Orthorhombic Pb2SbPO6 from first principles

This crystal was modelled from Pb2BiVO6 (Pmm2; itself made from PbTiO3 by substitution) by replacing Bi by Sb, then replacing V by P.

Structure relaxed by PBEsol in the program VASP. Relaxed separately: the machine-learned potential MACE-MPA-0.

Computing times, on virtual CPUs of a shared server
Method | k-points | One run
PBEsol (VASP) | 8×4×7 | 2.7 min on 2 CPUs
MACE-MPA-0 | n/a | under 1 s on 1 CPU
One run is the wall time to compute the 10-atom cell from scratch, at fixed geometry with those k-points, plus any analysis of its bands, orbitals and charges, which differs between methods.

A machine-learned potential finds that this structure, once disturbed, distorts and gains at least 280 meV per atom. Spin-orbit coupling is left out of the properties listed below, though the crystal holds Pb. The formation energy's elemental references include orthorhombic P.

{"space_group": "Pmm2 (No. 25)", "abc_angstrom": [4.113, 7.304, 4.874], "angles": [90, 90, 90], "sites": [["O", "2h", 0.5, 0.1885, 0.557], ["O", "1a", 0, 0, 0.4815], ["O", "1c", 0.5, 0, 0.0962], ["O", "1b", 0, 0.5, 0.516], ["O", "1d", 0.5, 0.5, 0.9619], ["P", "1c", 0.5, 0, 0.4065], ["Pb", "2g", 0, 0.2442, 0.8359], ["Sb", "1d", 0.5, 0.5, 0.3715]]}

Sb has 5 O at 2.00 to 2.45 Å; P has 5 O at 1.51 to 2.09 Å; Pb has 8 O at 2.43 to 3.00 Å.

Band gap (eV): PBEsol gives 0.70
Formation energy (eV/atom): PBEsol gives −1.436
Volume per atom (Å³): PBEsol gives 14.64, MACE-MPA-0 gives 15.65
Harmonic-mean electron mass (m_e): PBEsol gives 0.356
Harmonic-mean hole mass (m_e): PBEsol gives 1.45

In PBEsol the gap is indirect; the valence edge is mainly O p and Sb s. Local-orbital PBE in the program CP2K disagrees on the harmonic-mean hole mass, giving 0.68 m_e.

At 0 K, MACE-MPA-0 finds it unstable, with imaginary vibration at the zone centre (down to 534i cm⁻¹).